Relaxed structures: NaLaTiO4

The amount of S in NaLaTiO4 was varied, by putting it in place of one O atom (5-fold site) in cells of 56, 28 and 14 atoms. In each cell the atoms and the lattice relaxed.

NaLaTiO4 (P4/nmm), relaxed in AM05 (VASP):
{"group": "P4/nmm", "origin": 2, "cell": {"a": 3.756, "c": 13.069}, "sites": [["La", "2c", 0.25, 0.25, 0.609], ["Na", "2c", 0.25, 0.25, 0.9162], ["O", "2c", 0.25, 0.25, 0.0931], ["O", "2c", 0.25, 0.25, 0.4299], ["O", "4f", 0.25, 0.75, 0.2627], ["Ti", "2c", 0.25, 0.25, 0.2269]]}

NaLaTiO4 (P4/nmm), relaxed in r2SCAN0 (VASP):
{"group": "P4/nmm", "origin": 2, "cell": {"a": 3.733, "c": 13.09}, "sites": [["La", "2c", 0.25, 0.25, 0.6103], ["Na", "2c", 0.25, 0.25, 0.9183], ["O", "2c", 0.25, 0.25, 0.0911], ["O", "2c", 0.25, 0.25, 0.4285], ["O", "4f", 0.25, 0.75, 0.2596], ["Ti", "2c", 0.25, 0.25, 0.2232]]}

S substituting for O (5-fold site) in NaLaTiO4 (P4/nmm), 3.12% S, relaxed in HSE06 (our DFT code):
{"group": "I4mm", "cell": {"a": 7.544, "c": 26.389}, "sites": [["La", "2a", 0, 0, 0.1847], ["La", "2a", 0, 0, 0.6944], ["La", "4b", 0, 0.5, 0.196], ["La", "8c", 0.2406, 0.2406, 0.8061], ["Na", "2a", 0, 0, 0.0411], ["Na", "2a", 0, 0, 0.5405], ["Na", "4b", 0, 0.5, 0.0414], ["Na", "8c", 0.2458, 0.2458, 0.4585], ["O", "2a", 0, 0, 0.4541], ["O", "2a", 0, 0, 0.7868], ["O", "2a", 0, 0, 0.9557], ["O", "4b", 0, 0.5, 0.2858], ["O", "4b", 0, 0.5, 0.4547], ["O", "8c", 0.2413, 0.2413, 0.7141], ["O", "8c", 0.2483, 0.2483, 0.5458], ["O", "8d", 0, 0.2484, 0.8717], ["O", "8d", 0, 0.2502, 0.6284], ["O", "8d", 0, 0.2513, 0.1286], ["O", "8d", 0, 0.2522, 0.3719], ["S", "2a", 0, 0, 0.2856], ["Ti", "2a", 0, 0, 0.3883], ["Ti", "2a", 0, 0, 0.8906], ["Ti", "4b", 0, 0.5, 0.3892], ["Ti", "8c", 0.2472, 0.2472, 0.611]]}

S substituting for O (5-fold site) in NaLaTiO4 (P4/nmm), 3.12% S, relaxed in PBEsol (our DFT code):
{"group": "I4mm", "cell": {"a": 7.529, "c": 26.267}, "sites": [["La", "2a", 0, 0, 0.1851], ["La", "2a", 0, 0, 0.6947], ["La", "4b", 0, 0.5, 0.1962], ["La", "8c", 0.2408, 0.2408, 0.8058], ["Na", "2a", 0, 0, 0.0417], ["Na", "2a", 0, 0, 0.541], ["Na", "4b", 0, 0.5, 0.0419], ["Na", "8c", 0.246, 0.246, 0.458], ["O", "2a", 0, 0, 0.4543], ["O", "2a", 0, 0, 0.7864], ["O", "2a", 0, 0, 0.956], ["O", "4b", 0, 0.5, 0.2857], ["O", "4b", 0, 0.5, 0.4548], ["O", "8c", 0.2421, 0.2421, 0.7142], ["O", "8c", 0.2479, 0.2479, 0.5456], ["O", "8d", 0, 0.2484, 0.871], ["O", "8d", 0, 0.2502, 0.6294], ["O", "8d", 0, 0.2517, 0.1291], ["O", "8d", 0, 0.2521, 0.371], ["S", "2a", 0, 0, 0.2857], ["Ti", "2a", 0, 0, 0.3877], ["Ti", "2a", 0, 0, 0.8901], ["Ti", "4b", 0, 0.5, 0.3886], ["Ti", "8c", 0.2473, 0.2473, 0.6117]]}

S substituting for O (5-fold site) in NaLaTiO4 (P4/nmm), 3.12% S, relaxed in r2SCAN (our DFT code):
{"group": "I4mm", "cell": {"a": 7.558, "c": 26.43}, "sites": [["La", "2a", 0, 0, 0.1845], ["La", "2a", 0, 0, 0.6942], ["La", "4b", 0, 0.5, 0.1959], ["La", "8c", 0.2405, 0.2405, 0.8063], ["Na", "2a", 0, 0, 0.0416], ["Na", "2a", 0, 0, 0.5408], ["Na", "4b", 0, 0.5, 0.0418], ["Na", "8c", 0.2458, 0.2458, 0.4581], ["O", "2a", 0, 0, 0.4549], ["O", "2a", 0, 0, 0.7867], ["O", "2a", 0, 0, 0.9567], ["O", "4b", 0, 0.5, 0.2859], ["O", "4b", 0, 0.5, 0.4556], ["O", "8c", 0.2417, 0.2417, 0.714], ["O", "8c", 0.248, 0.248, 0.5448], ["O", "8d", 0, 0.2484, 0.8722], ["O", "8d", 0, 0.2502, 0.628], ["O", "8d", 0, 0.2515, 0.1279], ["O", "8d", 0, 0.2522, 0.3723], ["S", "2a", 0, 0, 0.2855], ["Ti", "2a", 0, 0, 0.3888], ["Ti", "2a", 0, 0, 0.8914], ["Ti", "4b", 0, 0.5, 0.3899], ["Ti", "8c", 0.2472, 0.2472, 0.6104]]}

S substituting for O (5-fold site) in NaLaTiO4 (P4/nmm), 3.12% S, relaxed in r2SCAN+D3(BJ) (our DFT code):
{"group": "I4mm", "cell": {"a": 7.532, "c": 26.29}, "sites": [["La", "2a", 0, 0, 0.1846], ["La", "2a", 0, 0, 0.694], ["La", "4b", 0, 0.5, 0.1957], ["La", "8c", 0.2405, 0.2405, 0.8064], ["Na", "2a", 0, 0, 0.0421], ["Na", "2a", 0, 0, 0.541], ["Na", "4b", 0, 0.5, 0.0421], ["Na", "8c", 0.2458, 0.2458, 0.4579], ["O", "2a", 0, 0, 0.4555], ["O", "2a", 0, 0, 0.7867], ["O", "2a", 0, 0, 0.9574], ["O", "4b", 0, 0.5, 0.2861], ["O", "4b", 0, 0.5, 0.4562], ["O", "8c", 0.2423, 0.2423, 0.7138], ["O", "8c", 0.2477, 0.2477, 0.5442], ["O", "8d", 0, 0.2483, 0.8726], ["O", "8d", 0, 0.2502, 0.6279], ["O", "8d", 0, 0.2516, 0.1275], ["O", "8d", 0, 0.2521, 0.3725], ["S", "2a", 0, 0, 0.2857], ["Ti", "2a", 0, 0, 0.3892], ["Ti", "2a", 0, 0, 0.8919], ["Ti", "4b", 0, 0.5, 0.3902], ["Ti", "8c", 0.2473, 0.2473, 0.61]]}

S substituting for O (5-fold site) in NaLaTiO4 (P4/nmm), 6.25% S, relaxed in HSE06 (our DFT code):
28
Lattice="-3.8144 3.8175 -0.0125 -3.8144 -3.8175 0.0125 3.8144 -0.0433 13.1943" pbc="T T T"
Na -5.737 -0.03 1.097
O -3.941 -1.895 1.213
Na -1.923 0.038 1.156
O -3.719 1.923 1.201
Ti -3.854 -1.891 2.927
Ti -3.806 1.926 2.915
O -1.923 -1.891 3.238
O -3.818 0.016 3.355
O -0.027 0.016 3.355
O -1.923 1.918 3.454
La -5.737 0.111 4.871
La -1.923 -0.085 5.205
O -3.606 -1.892 5.632
O -4.054 1.926 5.62
S 1.892 -0.102 7.546
O -1.923 0.133 7.594
La -0.026 1.821 8.147
La -0.005 -1.997 8.16
O -1.923 -1.958 9.838
O -3.827 -0.061 9.87
O -0.019 -0.061 9.87
O -1.923 1.855 9.919
Ti -1.923 -0.051 10.309
Ti 1.892 -0.055 10.33
O -1.923 -0.074 12.026
O 1.892 -0.014 12.049
Na -0.042 -1.951 12.121
Na 0.011 1.866 12.109

S substituting for O (5-fold site) in NaLaTiO4 (P4/nmm), 6.25% S, relaxed in PBEsol (our DFT code):
28
Lattice="-3.8072 3.811 -0.0126 -3.8072 -3.811 0.0126 3.8072 -0.0439 13.1202" pbc="T T T"
Na -5.726 -0.026 1.102
O -3.942 -1.89 1.203
Na -1.919 0.037 1.161
O -3.704 1.921 1.19
Ti -3.849 -1.886 2.93
Ti -3.797 1.925 2.917
O -1.919 -1.885 3.23
O -3.807 0.017 3.358
O -0.031 0.017 3.358
O -1.919 1.914 3.467
La -5.726 0.119 4.858
La -1.919 -0.081 5.18
O -3.591 -1.895 5.614
O -0.247 -1.895 5.614
S 1.888 -0.108 7.506
O -1.919 0.131 7.544
La -0.008 -1.994 8.099
La -0.023 1.817 8.086
O -1.919 -1.956 9.761
O -3.82 -0.064 9.793
O -0.018 -0.064 9.793
O -1.919 1.851 9.844
Ti -1.919 -0.051 10.229
Ti 1.888 -0.056 10.253
Na -0.042 -1.947 12.035
O -1.919 -0.072 11.961
O 1.888 -0.016 11.987
Na 0.011 1.864 12.022

S substituting for O (5-fold site) in NaLaTiO4 (P4/nmm), 6.25% S, relaxed in r2SCAN (our DFT code):
28
Lattice="-3.8193 3.8213 -0.0102 -3.8193 -3.8213 0.0102 3.8193 -0.0352 13.2166" pbc="T T T"
Na -5.744 -0.026 1.108
O -3.939 -1.897 1.19
Na -1.925 0.035 1.168
O -3.731 1.924 1.18
Ti -3.856 -1.895 2.916
Ti -3.813 1.927 2.905
O -1.925 -1.893 3.243
O -3.822 0.014 3.348
O -0.028 0.014 3.348
O -1.925 1.916 3.439
La -5.744 0.096 4.876
La -1.925 -0.071 5.212
O -3.642 -1.894 5.638
O -4.027 1.927 5.628
S 1.894 -0.087 7.556
O -1.925 0.094 7.613
La -0.014 -1.977 8.175
La -0.017 1.844 8.165
O -1.925 -1.95 9.877
O -3.833 -0.047 9.901
O -0.018 -0.047 9.901
O -1.925 1.868 9.935
Ti -1.925 -0.038 10.34
Ti 1.894 -0.044 10.365
Na -0.034 -1.943 12.129
O -1.925 -0.052 12.069
O 1.894 -0.017 12.095
Na 0.003 1.878 12.119

S substituting for O (5-fold site) in NaLaTiO4 (P4/nmm), 6.25% S, relaxed in r2SCAN+D3(BJ) (our DFT code):
28
Lattice="-3.8049 3.8061 -0.0078 -3.8049 -3.8061 0.0078 3.8049 -0.0272 13.1461" pbc="T T T"
Na -5.723 -0.019 1.107
O -3.91 -1.891 1.167
Na -1.918 0.028 1.166
O -3.73 1.915 1.159
Ti -3.839 -1.89 2.89
Ti -3.802 1.917 2.882
O -1.918 -1.885 3.235
O -3.808 0.012 3.324
O -0.028 0.012 3.324
O -1.918 1.904 3.403
La -5.723 0.078 4.849
La -1.918 -0.057 5.181
O -3.665 -1.888 5.603
O -3.976 1.918 5.595
S 1.887 -0.068 7.519
O -1.918 0.062 7.577
La -0.019 -1.949 8.131
La -0.012 1.857 8.123
O -1.918 -1.932 9.841
O -3.819 -0.035 9.856
O -0.017 -0.035 9.856
O -1.918 1.872 9.875
Ti -1.918 -0.026 10.293
Ti 1.887 -0.033 10.321
O -1.918 -0.028 12.019
O 1.887 -0.022 12.047
Na -0.007 1.879 12.049
Na -0.024 -1.927 12.057

S substituting for O (5-fold site) in NaLaTiO4 (P4/nmm), 12.5% S, relaxed in HSE06 (our DFT code):
14
Lattice="3.8059 0 0 0 3.8059 0 0 0 14.0613" pbc="T T T"
Na 1.903 0 1.294
O 0 1.903 1.272
Ti 0 1.903 3.027
O 0 0 3.375
O 1.903 1.903 3.375
La 1.903 0 5.051
O 0 1.903 5.394
S 1.903 0 8.028
La 0 1.903 9.018
O 0 0 10.683
O 1.903 1.903 10.683
Ti 1.903 0 11.19
O 1.903 0 12.888
Na 0 1.903 13.15

S substituting for O (5-fold site) in NaLaTiO4 (P4/nmm), 12.5% S, relaxed in PBEsol (our DFT code):
14
Lattice="3.8072 0 0 0 3.8072 0 0 0 13.7565" pbc="T T T"
Na 1.904 0 1.239
O 0 1.904 1.234
Ti 0 1.904 2.992
O 0 0 3.356
O 1.904 1.904 3.356
La 1.904 0 5.005
O 0 1.904 5.417
S 1.904 0 7.863
La 0 1.904 8.741
O 0 0 10.407
O 1.904 1.904 10.407
Ti 1.904 0 10.89
O 1.904 0 12.608
Na 0 1.904 12.782

S substituting for O (5-fold site) in NaLaTiO4 (P4/nmm), 12.5% S, relaxed in r2SCAN (our DFT code):
14
Lattice="3.8173 0 0 0 3.8173 0 0 0 13.987" pbc="T T T"
O 0 1.909 1.236
Na 1.909 0 1.273
Ti 0 1.909 2.996
O 0 0 3.355
O 1.909 1.909 3.355
La 1.909 0 5.042
O 0 1.909 5.416
S 1.909 0 7.99
La 0 1.909 8.952
O 0 0 10.637
O 1.909 1.909 10.637
Ti 1.909 0 11.137
O 1.909 0 12.848
Na 0 1.909 13.034

S substituting for O (5-fold site) in NaLaTiO4 (P4/nmm), 12.5% S, relaxed in AM05 (VASP):
14
Lattice="3.8147 0 0 0 3.8147 0 0 0 13.8485" pbc="T T T"
Na 1.907 0 1.257
O 0 1.907 1.259
Ti 0 1.907 3.027
O 0 0 3.387
O 1.907 1.907 3.387
La 1.907 0 5.033
O 0 1.907 5.433
S 1.907 0 7.914
La 0 1.907 8.805
O 0 0 10.464
O 1.907 1.907 10.464
Ti 1.907 0 10.95
O 1.907 0 12.675
Na 0 1.907 12.884

S substituting for O (5-fold site) in NaLaTiO4 (P4/nmm), 12.5% S, relaxed in r2SCAN+D3(BJ) (our DFT code):
14
Lattice="3.8101 0 0 0 3.8101 0 0 0 13.7947" pbc="T T T"
Na 1.905 0 1.241
O 0 1.905 1.2
Ti 0 1.905 2.951
O 0 0 3.318
O 1.905 1.905 3.318
La 1.905 0 4.996
O 0 1.905 5.406
S 1.905 0 7.885
La 0 1.905 8.797
O 0 0 10.487
O 1.905 1.905 10.487
Ti 1.905 0 10.977
O 1.905 0 12.686
Na 0 1.905 12.813

S substituting for O (5-fold site) in NaLaTiO4 (P4/nmm), 12.5% S, relaxed in r2SCAN0 (VASP):
14
Lattice="3.7952 0 0 0 3.7952 0 0 0 14.0045" pbc="T T T"
O 0 1.898 1.25
Na 1.898 0 1.27
Ti 0 1.898 3.002
O 0 0 3.355
O 1.898 1.898 3.355
La 1.898 0 5.032
O 0 1.898 5.381
S 1.898 0 7.997
La 0 1.898 8.981
O 0 0 10.652
O 1.898 1.898 10.652
Ti 1.898 0 11.159
O 1.898 0 12.859
Na 0 1.898 13.087
